Relaxed structures: Ta2TiC3

One point defect at a time was put into Ta2TiC3: C vacancy (site 1 of 4); Ta-on-Ti antisite; Ti-on-Ta antisite (site 2 of 3). The perfect cell has 48 atoms. Its lattice was held, and the atoms relaxed.

Ta2TiC3 (Pmmm), relaxed in r2SCAN:
{"group": "Pmmm", "cell": {"a": 3.128, "b": 4.425, "c": 9.371}, "sites": [["C", "1d", 0.5, 0, 0.5], ["C", "1e", 0, 0.5, 0], ["C", "2r", 0, 0.5, 0.3339], ["C", "2s", 0.5, 0, 0.1696], ["Ta", "1a", 0, 0, 0], ["Ta", "1h", 0.5, 0.5, 0.5], ["Ta", "2t", 0.5, 0.5, 0.1703], ["Ti", "2q", 0, 0, 0.3348]]}

Ta2TiC3 (Pmmm), relaxed in PBEsol:
{"group": "Pmmm", "cell": {"a": 3.111, "b": 4.4, "c": 9.316}, "sites": [["C", "1a", 0, 0, 0], ["C", "1h", 0.5, 0.5, 0.5], ["C", "2q", 0, 0, 0.334], ["C", "2t", 0.5, 0.5, 0.1702], ["Ta", "1d", 0.5, 0, 0.5], ["Ta", "1e", 0, 0.5, 0], ["Ta", "2s", 0.5, 0, 0.1701], ["Ti", "2r", 0, 0.5, 0.335]]}

A neutral C vacancy (site 1 of 4) in Ta2TiC3 (Pmmm), 48-atom cell, relaxed in r2SCAN:
{"group": "Fmm2", "cell": {"a": 8.849, "b": 12.514, "c": 18.742}, "sites": [["C", "4a", 0, 0, 0.0827], ["C", "4a", 0, 0, 0.25], ["C", "4a", 0, 0, 0.4169], ["C", "4a", 0, 0, 0.583], ["C", "4a", 0, 0, 0.7497], ["C", "8c", 0, 0.2484, 0.9171], ["C", "8c", 0, 0.2493, 0.7504], ["C", "8c", 0, 0.2493, 0.0825], ["C", "16e", 0.2492, 0.1242, 0.9998], ["C", "16e", 0.2498, 0.1246, 0.1656], ["C", "16e", 0.25, 0.1243, 0.8351], ["Ta", "8b", 0.25, 0.25, 0.2513], ["Ta", "8c", 0, 0.1249, 0.1652], ["Ta", "8c", 0, 0.125, 0.6646], ["Ta", "8c", 0, 0.1266, 0.4998], ["Ta", "8c", 0, 0.1271, 0.3353], ["Ta", "8c", 0, 0.1289, 0.8321], ["Ta", "8c", 0, 0.1298, 0.0026], ["Ta", "8d", 0.2462, 0, 0.7512], ["Ti", "8b", 0.25, 0.25, 0.0824], ["Ti", "8b", 0.25, 0.25, 0.4175], ["Ti", "8d", 0.2398, 0, 0.4169], ["Ti", "8d", 0.2475, 0, 0.0804]]}

A neutral C vacancy (site 1 of 4) in Ta2TiC3 (Pmmm), 48-atom cell, relaxed in PBEsol:
{"group": "Fmm2", "cell": {"a": 8.799, "b": 12.444, "c": 18.631}, "sites": [["C", "4a", 0, 0, 0.0826], ["C", "4a", 0, 0, 0.2501], ["C", "4a", 0, 0, 0.417], ["C", "4a", 0, 0, 0.5829], ["C", "4a", 0, 0, 0.7498], ["C", "8c", 0, 0.2483, 0.9171], ["C", "8c", 0, 0.2492, 0.7504], ["C", "8c", 0, 0.2493, 0.0824], ["C", "16e", 0.2492, 0.1242, 0.9997], ["C", "16e", 0.2498, 0.1243, 0.8355], ["C", "16e", 0.2499, 0.1246, 0.1653], ["Ta", "8b", 0.25, 0.25, 0.251], ["Ta", "8c", 0, 0.125, 0.6647], ["Ta", "8c", 0, 0.125, 0.1653], ["Ta", "8c", 0, 0.1265, 0.4998], ["Ta", "8c", 0, 0.127, 0.3352], ["Ta", "8c", 0, 0.1288, 0.8321], ["Ta", "8c", 0, 0.1295, 0.0025], ["Ta", "8d", 0.2469, 0, 0.7512], ["Ti", "8b", 0.25, 0.25, 0.0823], ["Ti", "8b", 0.25, 0.25, 0.4175], ["Ti", "8d", 0.2395, 0, 0.4171], ["Ti", "8d", 0.2476, 0, 0.0806]]}

A neutral Ta-on-Ti antisite in Ta2TiC3 (Pmmm), 48-atom cell, relaxed in r2SCAN:
{"group": "Fmm2", "cell": {"a": 8.849, "b": 12.514, "c": 18.742}, "sites": [["C", "8b", 0.25, 0.25, 0.167], ["C", "8b", 0.25, 0.25, 0.3331], ["C", "8b", 0.25, 0.25, 0.4999], ["C", "8c", 0, 0.1249, 0.9151], ["C", "8c", 0, 0.125, 0.4152], ["C", "8c", 0, 0.1251, 0.5847], ["C", "8c", 0, 0.1253, 0.7502], ["C", "8c", 0, 0.1254, 0.2505], ["C", "8c", 0, 0.1258, 0.0843], ["C", "8d", 0.2481, 0, 0.667], ["C", "8d", 0.2499, 0, 0.9999], ["C", "8d", 0.2499, 0, 0.8331], ["Ta", "4a", 0, 0, 0.1674], ["Ta", "4a", 0, 0, 0.4997], ["Ta", "4a", 0, 0, 0.9995], ["Ta", "8c", 0, 0.2493, 0], ["Ta", "16e", 0.2481, 0.1256, 0.5846], ["Ta", "16e", 0.2482, 0.1255, 0.7504], ["Ta", "16e", 0.2499, 0.1251, 0.915], ["Ti", "4a", 0, 0, 0.3332], ["Ti", "4a", 0, 0, 0.6674], ["Ti", "4a", 0, 0, 0.833], ["Ti", "8c", 0, 0.2494, 0.3327], ["Ti", "8c", 0, 0.2495, 0.6673]]}

A neutral Ta-on-Ti antisite in Ta2TiC3 (Pmmm), 48-atom cell, relaxed in PBEsol:
{"group": "Fmm2", "cell": {"a": 8.799, "b": 12.444, "c": 18.631}, "sites": [["C", "8b", 0.25, 0.25, 0.167], ["C", "8b", 0.25, 0.25, 0.3331], ["C", "8b", 0.25, 0.25, 0.4998], ["C", "8c", 0, 0.1249, 0.9148], ["C", "8c", 0, 0.125, 0.4149], ["C", "8c", 0, 0.1251, 0.5849], ["C", "8c", 0, 0.1252, 0.7502], ["C", "8c", 0, 0.1257, 0.2507], ["C", "8c", 0, 0.126, 0.0845], ["C", "8d", 0.2478, 0, 0.6671], ["C", "8d", 0.2499, 0, 0.9999], ["C", "8d", 0.2499, 0, 0.833], ["Ta", "4a", 0, 0, 0.1676], ["Ta", "4a", 0, 0, 0.4998], ["Ta", "4a", 0, 0, 0.9995], ["Ta", "8c", 0, 0.2496, 0.9999], ["Ta", "16e", 0.2485, 0.1255, 0.5846], ["Ta", "16e", 0.2485, 0.1255, 0.7503], ["Ta", "16e", 0.2499, 0.1251, 0.9151], ["Ti", "4a", 0, 0, 0.3332], ["Ti", "4a", 0, 0, 0.6675], ["Ti", "4a", 0, 0, 0.8328], ["Ti", "8c", 0, 0.2494, 0.6674], ["Ti", "8c", 0, 0.2496, 0.3326]]}

A neutral Ti-on-Ta antisite (site 2 of 3) in Ta2TiC3 (Pmmm), 48-atom cell, relaxed in r2SCAN:
{"group": "Fmmm", "cell": {"a": 8.849, "b": 12.514, "c": 18.742}, "sites": [["C", "8e", 0.25, 0.25, 0], ["C", "8g", 0.2495, 0, 0.5], ["C", "16j", 0.25, 0.25, 0.1651], ["C", "16m", 0, 0.1242, 0.4175], ["C", "16m", 0, 0.125, 0.2501], ["C", "16m", 0, 0.1251, 0.083], ["C", "16n", 0.25, 0, 0.1651], ["Ta", "4a", 0, 0, 0], ["Ta", "8h", 0, 0.2491, 0.5], ["Ta", "8i", 0, 0, 0.1647], ["Ta", "8i", 0, 0, 0.3362], ["Ta", "16k", 0.25, 0.125, 0.25], ["Ta", "16m", 0, 0.2497, 0.1648], ["Ti", "4b", 0, 0, 0.5], ["Ti", "32p", 0.2489, 0.1245, 0.418]]}

A neutral Ti-on-Ta antisite (site 2 of 3) in Ta2TiC3 (Pmmm), 48-atom cell, relaxed in PBEsol:
{"group": "Fmmm", "cell": {"a": 8.799, "b": 12.444, "c": 18.631}, "sites": [["C", "8e", 0.25, 0.25, 0], ["C", "8g", 0.249, 0, 0.5], ["C", "16j", 0.25, 0.25, 0.1648], ["C", "16m", 0, 0.124, 0.4178], ["C", "16m", 0, 0.125, 0.2501], ["C", "16m", 0, 0.1251, 0.0829], ["C", "16n", 0.25, 0, 0.1648], ["Ta", "4a", 0, 0, 0], ["Ta", "8h", 0, 0.2491, 0.5], ["Ta", "8i", 0, 0, 0.1648], ["Ta", "8i", 0, 0, 0.3361], ["Ta", "16k", 0.25, 0.125, 0.25], ["Ta", "16m", 0, 0.2499, 0.1648], ["Ti", "4b", 0, 0, 0.5], ["Ti", "32p", 0.249, 0.1245, 0.418]]}
